Relaxed structures: La3ZnN

In La3ZnN, every La atom was replaced by Y, Ce or Lu. Each began in the structure of La3ZnN, and the atoms and the lattice relaxed within its symmetry.

La3ZnN (P4/mmm), relaxed in PBEsol (VASP):
{"group": "P4/mmm", "cell": {"a": 3.784, "c": 8.165}, "sites": [["La", "1a", 0, 0, 0], ["La", "2h", 0.5, 0.5, 0.2893], ["N", "1c", 0.5, 0.5, 0], ["Zn", "1b", 0, 0, 0.5]]}

La3ZnN (P4/mmm), relaxed in WC (Quantum ESPRESSO):
{"group": "P4/mmm", "cell": {"a": 3.791, "c": 8.194}, "sites": [["La", "1a", 0, 0, 0], ["La", "2h", 0.5, 0.5, 0.2901], ["N", "1c", 0.5, 0.5, 0], ["Zn", "1b", 0, 0, 0.5]]}

La3ZnN (P4/mmm), relaxed in SCAN+rVV10 (VASP):
{"group": "P4/mmm", "cell": {"a": 3.825, "c": 8.216}, "sites": [["La", "1a", 0, 0, 0], ["La", "2h", 0.5, 0.5, 0.2906], ["N", "1c", 0.5, 0.5, 0], ["Zn", "1b", 0, 0, 0.5]]}

Y3ZnN (P4/mmm), relaxed in WC (Quantum ESPRESSO):
{"group": "P4/mmm", "cell": {"a": 3.499, "c": 8.257}, "sites": [["N", "1c", 0.5, 0.5, 0], ["Y", "1a", 0, 0, 0], ["Y", "2h", 0.5, 0.5, 0.2875], ["Zn", "1b", 0, 0, 0.5]]}

Y3ZnN (P4/mmm), relaxed in SCAN+rVV10 (VASP):
{"group": "P4/mmm", "cell": {"a": 3.508, "c": 8.416}, "sites": [["N", "1c", 0.5, 0.5, 0], ["Y", "1a", 0, 0, 0], ["Y", "2h", 0.5, 0.5, 0.2914], ["Zn", "1b", 0, 0, 0.5]]}

Ce3ZnN (P4/mmm), relaxed in r2SCAN (VASP):
{"group": "P4/mmm", "cell": {"a": 3.656, "c": 7.919}, "sites": [["Ce", "1a", 0, 0, 0], ["Ce", "2h", 0.5, 0.5, 0.2888], ["N", "1c", 0.5, 0.5, 0], ["Zn", "1b", 0, 0, 0.5]]}

Ce3ZnN (P4/mmm), relaxed in SCAN+rVV10 (VASP):
{"group": "P4/mmm", "cell": {"a": 3.639, "c": 7.801}, "sites": [["Ce", "1a", 0, 0, 0], ["Ce", "2h", 0.5, 0.5, 0.2915], ["N", "1c", 0.5, 0.5, 0], ["Zn", "1b", 0, 0, 0.5]]}

Lu3ZnN (P4/mmm), relaxed in r2SCAN (VASP):
{"group": "P4/mmm", "cell": {"a": 3.396, "c": 8.279}, "sites": [["Lu", "1a", 0, 0, 0], ["Lu", "2h", 0.5, 0.5, 0.2882], ["N", "1c", 0.5, 0.5, 0], ["Zn", "1b", 0, 0, 0.5]]}

Lu3ZnN (P4/mmm), relaxed in WC (SIESTA):
{"group": "P4/mmm", "cell": {"a": 3.367, "c": 8.118}, "sites": [["Lu", "1a", 0, 0, 0], ["Lu", "2h", 0.5, 0.5, 0.2876], ["N", "1c", 0.5, 0.5, 0], ["Zn", "1b", 0, 0, 0.5]]}

Ce3ZnN (P4/mmm), held on the lattice of La3ZnN, spin-polarized, relaxed in PBEsol (VASP):
{"group": "P4/mmm", "cell": {"a": 3.784, "c": 8.165}, "sites": [["Ce", "1a", 0, 0, 0], ["Ce", "2h", 0.5, 0.5, 0.2798], ["N", "1c", 0.5, 0.5, 0], ["Zn", "1b", 0, 0, 0.5]]}
